Relaxed structures: Ga2Se3

In Ga2Se3, one Ga atom in 12 (site 1 of 2) was replaced by Mo or Ir. All runs used one cell of 30 atoms, in which the atoms and the lattice relaxed.

Ga2Se3 (Cc), relaxed in HSE06:
{"group": "Cc", "cell": {"a": 6.745, "b": 11.871, "c": 6.705, "beta": 108.58}, "sites": [["Ga", "4a", 0.0008, 0.0851, 0.9986], ["Ga", "4a", 0.4681, 0.2489, 0.9949], ["Se", "4a", 0.3402, 0.4219, 0.114], ["Se", "4a", 0.3548, 0.2443, 0.6089], ["Se", "4a", 0.366, 0.0863, 0.136]]}

Mo substituting for Ga (site 1 of 2) in Ga2Se3 (Cc), 1 in 12, spin-polarized, relaxed in HSE06:
30
Lattice="-1.2253 -5.9548 -6.3729 -1.2296 5.9382 -6.3568 8.9266 -0.0121 -6.4468" pbc="T T T"
Ga 5.397 -1.021 -15.986
Se 4.059 0.912 -15.253
Ga 4.171 -2.969 -12.849
Ga 4.313 0.993 -12.801
Ga 7.435 2.971 -12.824
Se 6.526 -2.917 -12.11
Se 3 -0.962 -12.074
Se 3.095 3.018 -12.097
Se 6.339 5.032 -12.059
Se -0.257 0.984 -11.861
Se 6.481 1.021 -11.928
Ga 6.43 -2.985 -9.655
Ga -0.386 -2.954 -9.561
Ga 3.247 -1.047 -9.621
Ga 3.028 2.974 -9.639
Se 1.996 -3.054 -8.89
Se 5.414 2.904 -8.925
Se 5.43 -1.059 -8.771
Se 1.983 0.9 -8.834
Se -1.373 2.885 -8.822
Se -1.363 -1.018 -8.657
Se 2.043 4.89 -8.704
Ga -1.202 -4.95 -6.373
Ga 1.955 -3.032 -6.435
Mo 2.115 1.04 -6.387
Se 0.87 -0.967 -5.644
Se 4.335 1.026 -5.599
Se 0.876 3.033 -5.647
Ga 1.085 -1.039 -3.193
Se -0.239 0.915 -2.439

Mo substituting for Ga (site 1 of 2) in Ga2Se3 (Cc), 1 in 12, spin-polarized, relaxed in PBEsol:
30
Lattice="-1.1863 -5.8381 -6.2982 -1.1853 5.8124 -6.2744 8.8141 -0.0122 -6.4039" pbc="T T T"
Ga 5.361 -1.011 -15.817
Se 3.977 0.891 -15.113
Ga 4.163 -2.921 -12.713
Ga 4.285 0.968 -12.666
Ga 7.369 2.899 -12.7
Se 6.522 -2.771 -12.011
Se 2.919 -0.946 -11.967
Se 3.139 3.035 -11.987
Se 6.208 4.933 -11.957
Se 6.451 0.932 -11.782
Se -0.179 0.892 -11.668
Ga 6.385 -2.921 -9.567
Ga 3.226 -1.041 -9.521
Ga 3.035 2.93 -9.534
Ga -0.338 -2.894 -9.444
Se 5.411 2.755 -8.86
Se 2.037 -3.087 -8.814
Se 5.412 -0.985 -8.659
Se 1.919 0.882 -8.731
Se -1.271 2.731 -8.728
Se 2.079 4.858 -8.579
Se -1.285 -0.94 -8.526
Ga 1.965 -2.995 -6.369
Ga -1.166 -4.847 -6.287
Mo 2.082 1.017 -6.326
Se 0.824 -0.935 -5.614
Se 0.931 3.024 -5.609
Se 4.277 0.938 -5.525
Ga 1.074 -1.02 -3.154
Se -0.301 0.895 -2.418

Mo substituting for Ga (site 1 of 2) in Ga2Se3 (Cc), 1 in 12, spin-polarized, relaxed in r2SCAN:
30
Lattice="-1.2152 -5.9252 -6.3603 -1.2159 5.9058 -6.3422 8.9027 -0.0104 -6.4452" pbc="T T T"
Ga 5.392 -1.012 -15.96
Se 4.047 0.913 -15.232
Ga 4.179 -2.957 -12.829
Ga 4.311 0.985 -12.781
Ga 7.425 2.952 -12.804
Se 6.532 -2.886 -12.094
Se 2.989 -0.96 -12.061
Se 3.108 3.015 -12.079
Se 6.314 5.006 -12.044
Se 6.48 0.995 -11.917
Se -0.233 0.951 -11.836
Ga 6.423 -2.963 -9.641
Ga 3.242 -1.04 -9.608
Ga 3.033 2.967 -9.621
Ga -0.372 -2.935 -9.539
Se 2.006 -3.054 -8.877
Se 5.416 2.874 -8.917
Se 5.427 -1.034 -8.764
Se 1.969 0.9 -8.814
Se -1.347 2.852 -8.801
Se 2.054 4.888 -8.694
Se -1.342 -0.993 -8.644
Ga -1.193 -4.929 -6.356
Ga 1.959 -3.03 -6.425
Mo 2.109 1.027 -6.375
Se 0.858 -0.969 -5.64
Se 4.332 1.003 -5.593
Se 0.892 3.026 -5.639
Ga 1.08 -1.032 -3.184
Se -0.252 0.914 -2.433

Ir substituting for Ga (site 1 of 2) in Ga2Se3 (Cc), 1 in 12, relaxed in HSE06:
30
Lattice="-1.2798 -5.8428 -6.3185 -1.3622 5.9083 -6.3626 8.815 -0.0383 -6.2702" pbc="T T T"
Ga 5.146 -1.006 -15.787
Se 3.822 0.939 -15.063
Ga 7.258 2.898 -12.712
Ga 3.944 -3 -12.596
Ga 4.114 0.982 -12.633
Se 6.315 -2.846 -11.925
Se 2.783 -0.947 -11.889
Se 2.907 3.008 -11.944
Se 6.142 4.938 -11.91
Se 6.291 0.97 -11.787
Se -0.474 1.098 -11.815
Ga -0.503 -2.896 -9.604
Ga 6.247 -2.886 -9.468
Ga 2.798 2.96 -9.483
Ga 3.024 -0.912 -9.44
Se -1.556 2.932 -8.895
Se 1.868 -2.982 -8.825
Se -1.482 -0.965 -8.687
Se 1.622 0.973 -8.682
Se 5.181 2.824 -8.743
Se 5.215 -0.971 -8.577
Se 1.87 4.948 -8.642
Ga 1.913 -2.903 -6.365
Ga -1.273 -4.839 -6.345
Ir 2.322 1.109 -6.321
Se 0.811 2.916 -5.754
Se 0.952 -0.741 -5.656
Se 4.33 0.791 -5.272
Ga 1.083 -0.966 -3.198
Se -0.31 0.913 -2.456

Ir substituting for Ga (site 1 of 2) in Ga2Se3 (Cc), 1 in 12, relaxed in PBEsol:
30
Lattice="-1.2575 -5.7588 -6.2611 -1.3097 5.7775 -6.2682 8.6734 -0.0355 -6.2178" pbc="T T T"
Ga 5.071 -1.028 -15.62
Se 3.732 0.894 -14.897
Ga 7.189 2.838 -12.559
Ga 3.855 -2.991 -12.47
Ga 4.088 0.942 -12.48
Se 6.246 -2.734 -11.84
Se 2.685 -0.938 -11.784
Se 2.931 3.007 -11.828
Se 5.982 4.84 -11.792
Se 6.262 0.888 -11.617
Se -0.414 0.954 -11.634
Ga -0.458 -2.865 -9.503
Ga 6.168 -2.841 -9.391
Ga 2.792 2.88 -9.378
Ga 2.983 -0.921 -9.344
Se -1.453 2.76 -8.793
Se 1.895 -3.029 -8.746
Se 5.159 2.672 -8.669
Se -1.412 -0.922 -8.568
Se 1.562 0.934 -8.584
Se 1.895 4.902 -8.555
Se 5.167 -0.925 -8.455
Ga -1.262 -4.765 -6.284
Ga 1.88 -2.885 -6.29
Ir 2.315 1.051 -6.245
Se 0.898 2.917 -5.709
Se 0.848 -0.74 -5.64
Se 4.27 0.735 -5.099
Ga 1.041 -0.967 -3.191
Se -0.368 0.895 -2.447

Ir substituting for Ga (site 1 of 2) in Ga2Se3 (Cc), 1 in 12, relaxed in r2SCAN:
30
Lattice="-1.2727 -5.8275 -6.3094 -1.346 5.8821 -6.3452 8.7903 -0.0359 -6.2682" pbc="T T T"
Ga 5.138 -1.003 -15.763
Se 3.816 0.936 -15.037
Ga 7.252 2.892 -12.683
Ga 3.942 -2.994 -12.579
Ga 4.117 0.973 -12.609
Se 6.318 -2.823 -11.913
Se 2.774 -0.947 -11.876
Se 2.917 3.002 -11.925
Se 6.115 4.922 -11.893
Se 6.294 0.953 -11.77
Se -0.452 1.054 -11.792
Ga -0.488 -2.889 -9.58
Ga 6.239 -2.873 -9.457
Ga 2.806 2.949 -9.466
Ga 3.021 -0.914 -9.428
Se -1.532 2.901 -8.868
Se 1.878 -2.988 -8.81
Se -1.461 -0.95 -8.679
Se 1.616 0.968 -8.679
Se 5.186 2.803 -8.734
Se 5.211 -0.957 -8.57
Se 1.877 4.939 -8.633
Ga -1.27 -4.829 -6.333
Ga 1.905 -2.909 -6.349
Ir 2.317 1.086 -6.308
Se 0.921 -0.754 -5.655
Se 0.831 2.913 -5.74
Se 4.335 0.784 -5.259
Ga 1.072 -0.969 -3.199
Se -0.317 0.912 -2.452
